Relaxed structures: YBO2Se

In YBO2Se, one O atom in 12 (next to 2 B) was replaced by S or Cl. All runs used one cell of 30 atoms, in which the atoms and the lattice relaxed.

YBO2Se (Cmc21), relaxed in r2SCAN (VASP):
{"group": "Cmc2_1", "cell": {"a": 5.632, "b": 16.477, "c": 4.183}, "sites": [["B", "4a", 0, 0.4595, 0.0882], ["O", "4a", 0, 0.3837, 0.9848], ["O", "4a", 0, 0.4685, 0.4194], ["Se", "4a", 0, 0.1897, 0.993], ["Y", "4a", 0, 0.3193, 0.5009]]}

S substituting for O (next to 2 B) in YBO2Se (Cmc21), 1 in 12, relaxed in r2SCAN (VASP):
30
Lattice="-5.6216 -0.358 4.1667 2.2721 -8.1366 4.1701 3.3335 8.4741 4.1427" pbc="T T T"
O -0.045 0.515 1.723
O -0.461 -1.889 2.013
B -0.264 -0.647 2.434
O -0.255 -0.488 3.82
O 0.281 1.893 4.082
Se 0.15 5.086 4.108
Se 2.425 -2.985 4.15
Y -0.416 -2.935 4.18
Y 2.906 5.449 4.176
B 2.249 -7.471 4.508
B 0.039 0.667 4.521
O 0.073 0.518 5.906
Y 2.533 -5.162 6.236
Se -0.27 -5.015 6.216
O -0.518 -1.843 6.197
Se -2.573 2.975 6.181
Y 0.252 2.978 6.234
Se 3.066 3.348 6.219
Y -3.037 -5.463 6.262
B -0.223 -0.625 6.629
O -0.122 -0.475 8.011
O -3.185 -6.587 8.25
Y -0.401 -2.965 8.314
O 0.316 1.903 8.277
Se 0.124 5.114 8.283
B 0.462 0.631 8.619
S 1.481 0.28 10.112
O -0.268 -1.992 10.354
B 0.22 -0.861 10.831
O -0.23 -0.524 12.105

S substituting for O (next to 2 B) in YBO2Se (Cmc21), 1 in 12, relaxed in PBEsol (Quantum ESPRESSO):
30
Lattice="-5.5736 -0.3481 4.1431 2.2646 -8.1027 4.1461 3.2922 8.4301 4.1184" pbc="T T T"
O -0.04 0.525 1.72
O -0.444 -1.893 1.996
B -0.249 -0.648 2.423
O -0.235 -0.5 3.81
Se 2.412 -2.986 4.123
Y -0.401 -2.928 4.149
O 0.28 1.898 4.059
Se 0.141 5.06 4.081
Y 2.878 5.415 4.141
B 2.23 -7.435 4.478
B 0.043 0.668 4.503
O 0.067 0.528 5.891
Se -2.557 2.972 6.139
Y -3.008 -5.43 6.216
Y 2.517 -5.135 6.192
Se -0.262 -4.996 6.17
O -0.519 -1.847 6.161
Y 0.242 2.971 6.194
Se 3.031 3.341 6.18
B -0.23 -0.626 6.602
O -0.137 -0.484 7.987
O -3.164 -6.538 8.192
O 0.3 1.905 8.231
Se 0.118 5.088 8.224
Y -0.389 -2.963 8.257
B 0.451 0.632 8.584
S 1.486 0.297 10.068
O -0.248 -2.003 10.287
B 0.229 -0.865 10.769
O -0.253 -0.529 12.035

Cl substituting for O (next to 2 B) in YBO2Se (Cmc21), 1 in 12, relaxed in r2SCAN (VASP):
30
Lattice="-5.6412 -0.2543 4.1003 2.4183 -8.1863 4.0795 3.2134 8.4623 4.1084" pbc="T T T"
O -0.067 0.556 1.628
O -0.353 -1.874 1.914
B -0.222 -0.625 2.34
O -0.231 -0.461 3.729
O 0.174 1.94 4.027
Y -0.339 -2.944 4.091
Se 2.511 -2.855 4.149
Se 0.09 5.155 4.07
Y 2.857 5.229 4.167
B 2.354 -7.429 4.331
B -0.005 0.698 4.448
O 0.034 0.535 5.837
Se -0.243 -5.099 6.077
Y 2.585 -5.143 6.108
O -0.407 -1.863 6.13
Se -2.655 2.912 6.128
Y 0.161 3.064 6.147
Y -3.051 -5.089 6.178
Se 2.991 3.253 6.221
B -0.165 -0.634 6.541
O -0.016 -0.46 7.934
O -3.054 -6.457 8.004
Se 0.041 5.304 8.107
Y -0.294 -3.107 8.171
O 0.302 1.942 8.355
B 0.449 0.672 8.501
Cl 1.621 0.079 9.966
O -0.205 -2.063 10.201
B 0.189 -0.943 10.713
O -0.353 -0.35 11.788

Cl substituting for O (next to 2 B) in YBO2Se (Cmc21), 1 in 12, relaxed in PBEsol (Quantum ESPRESSO):
30
Lattice="-5.5926 -0.2648 4.0607 2.3836 -8.1568 4.0435 3.1997 8.4377 4.0648" pbc="T T T"
O -0.057 0.57 1.607
O -0.352 -1.872 1.871
B -0.213 -0.622 2.306
O -0.216 -0.472 3.698
Y -0.339 -2.933 4.035
O 0.192 1.939 3.987
Se 0.095 5.117 4.044
Se 2.483 -2.845 4.128
Y 2.838 5.195 4.104
B 2.298 -7.38 4.273
B 0.008 0.695 4.411
O 0.041 0.541 5.802
Se -0.248 -5.085 5.999
Y 2.558 -5.119 6.045
Se -2.622 2.892 6.046
Y -3.029 -5.053 6.111
O -0.419 -1.866 6.07
Y 0.171 3.039 6.103
Se 2.978 3.255 6.156
B -0.167 -0.638 6.497
O 5.162 -0.055 7.583
O -3.037 -6.415 7.914
O -0.017 -0.48 7.889
Se 0.046 5.288 8.006
Y -0.296 -3.105 8.084
O 0.32 1.93 8.289
B 0.47 0.655 8.459
Cl 1.629 0.052 9.897
O -0.224 -2.086 10.108
B 0.173 -0.956 10.619
